Relaxed structures: Al3PAs2

Films of Al3PAs2 with (11-20) faces were cut to different thicknesses. Each has the bulk's composition, and bare surfaces. Indices refer to the conventional cell of the ordered crystal (P3m1). On the cubic axes of the simpler crystal in which P and As aren't told apart, (11-20) is of the type {110}. The in-plane lattice was held at the bulk's, and all atoms relaxed.

The (11-20) surface of Al3PAs2 (P3m1), 4.0 Å film, relaxed in PBEsol (GPAW):
12
Lattice="6.8755 0 0 0 9.7254 0 0 0 14.9833" pbc="T T F"
As 3.658 2.306 6.222
As 1.32 8.77 6.222
P 5.916 5.534 6.4
Al 3.242 0.135 7.254
Al 5.562 3.4 7.276
Al 0.93 6.601 7.261
Al 6.68 0.135 7.729
Al 2.124 3.4 7.707
Al 4.368 6.601 7.722
P 2.478 5.534 8.583
As 0.22 2.306 8.761
As 4.758 8.77 8.762

The (11-20) surface of Al3PAs2 (P3m1), 5.9 Å film, relaxed in PBEsol (GPAW):
18
Lattice="6.8755 0 0 0 9.7254 0 0 0 16.9666" pbc="T T F"
As 3.405 2.49 6.236
As 1.116 8.887 6.233
P 5.749 5.671 6.382
Al 3.249 0.141 6.866
Al 5.555 3.407 6.888
Al 0.966 6.56 6.925
As 0.188 2.307 8.483
Al 2.521 3.157 8.483
P 2.462 5.562 8.483
Al 4.772 6.295 8.483
As 4.746 8.785 8.483
Al 0.235 9.542 8.483
Al 0.966 6.56 10.041
Al 3.249 0.141 10.1
Al 5.555 3.407 10.079
P 5.749 5.671 10.584
As 3.405 2.49 10.731
As 1.116 8.887 10.734

The (11-20) surface of Al3PAs2 (P3m1), 7.9 Å film, relaxed in PBEsol (GPAW):
24
Lattice="6.8755 0 0 0 9.7254 0 0 0 18.9499" pbc="T T F"
As 3.416 2.476 6.195
As 1.118 8.888 6.199
P 5.745 5.678 6.396
Al 3.188 0.175 6.98
Al 5.496 3.443 6.998
Al 0.909 6.617 7.061
Al 2.436 3.208 8.333
Al 0.139 9.625 8.332
Al 4.694 6.341 8.398
As 0.131 2.362 8.547
P 2.411 5.59 8.546
As 4.695 8.811 8.542
As 3.568 2.362 10.403
P 5.848 5.59 10.404
As 1.257 8.811 10.408
Al 5.874 3.208 10.617
Al 1.256 6.341 10.552
Al 3.577 9.625 10.618
Al 4.347 6.617 11.889
Al 6.626 0.175 11.97
Al 2.058 3.443 11.952
P 2.307 5.678 12.554
As 6.854 2.476 12.755
As 4.556 8.888 12.751

The (11-20) surface of Al3PAs2 (P3m1), 9.9 Å film, relaxed in PBEsol (GPAW):
30
Lattice="6.8755 0 0 0 9.7254 0 0 0 20.9332" pbc="T T F"
As 3.373 2.509 6.211
As 1.08 8.907 6.218
P 5.716 5.705 6.429
Al 3.163 0.194 6.937
Al 5.47 3.459 6.964
Al 0.893 6.633 7.05
Al 2.421 3.22 8.376
Al 0.125 9.624 8.379
As 0.123 2.36 8.472
P 2.406 5.597 8.519
Al 4.685 6.355 8.455
As 4.682 8.822 8.468
As 3.502 2.424 10.467
Al 5.832 3.233 10.467
P 5.802 5.626 10.467
Al 1.231 6.347 10.467
As 1.208 8.827 10.467
Al 3.529 9.675 10.467
P 2.406 5.597 12.414
As 0.123 2.36 12.461
Al 4.685 6.355 12.478
As 4.682 8.822 12.466
Al 2.421 3.22 12.557
Al 0.125 9.624 12.554
Al 0.893 6.633 13.883
Al 3.163 0.194 13.997
Al 5.47 3.459 13.97
P 5.716 5.705 14.504
As 3.373 2.509 14.723
As 1.08 8.907 14.715
